PtNi2Cu3Al6 (I4mm)

The starting structure is that of NiAl (Pm-3m), with 1/2 of the Ni replaced by Cu and 1/6 of the Ni replaced by Pt in one ordered arrangement.

Structure relaxed by PBEsol in a DFT program. Relaxed separately: the machine-learned potential PET-OMat-S, r2SCAN and the hybrid HSE12s.

Computing times, on virtual CPUs of a shared AMD EPYC server
Method | k-points | One run
PBEsol | 7×7×7 | 87 s on 1 CPU
r2SCAN | 7×7×7 | 48 s on 1 CPU
HSE12s | 7×7×7 | 89 s on 8 CPUs
HSE06 | 7×7×7 | 2 min on 8 CPUs
PET-OMat-S | n/a | under 1 s on 1 CPU
One run is the wall time to compute the 12-atom cell from scratch, at fixed geometry with those k-points, plus any analysis of its bands, orbitals and charges, which differs between methods.

The properties listed below are for a state with no moment on Ni. HSE12s tends to make a metal's bands too wide and its moments too large, so a GGA is often nearer to measurement. HSE12s is a refit of the screened hybrid HSE06, with more exact exchange of half the range. The density of states is a broadened average over interpolated bands, and can be 20% or more from the value at the Fermi level itself.

{"space_group": "I4mm (No. 107)", "abc_angstrom": [4.178, 4.178, 17.512], "angles": [90, 90, 90], "sites": [["Al", "4b", 0, 0.5, 0.4165], ["Al", "4b", 0, 0.5, 0.2477], ["Al", "4b", 0, 0.5, 0.0857], ["Ni", "2a", 0, 0, 0.3337], ["Ni", "2a", 0, 0, 0.6636], ["Cu", "2a", 0, 0, 0.0027], ["Cu", "2a", 0, 0, 0.5008], ["Cu", "2a", 0, 0, 0.167], ["Pt", "2a", 0, 0, 0.8323]]}

At 0 K, PBEsol finds no imaginary vibration at the zone centre.

Formation energy (eV/atom): PBEsol gives −0.497, PET-OMat-S gives −0.482, r2SCAN gives −0.516
Bulk modulus (GPa): PBEsol gives 156, PET-OMat-S gives 141, r2SCAN gives 159, HSE12s gives 146
Density of states within 0.4 eV of E_F (states/eV per atom): PBEsol gives 0.27, r2SCAN gives 0.25, HSE12s gives 0.20
Shear modulus (GPa): PBEsol gives 61, PET-OMat-S gives 42, r2SCAN gives 68, HSE12s gives 68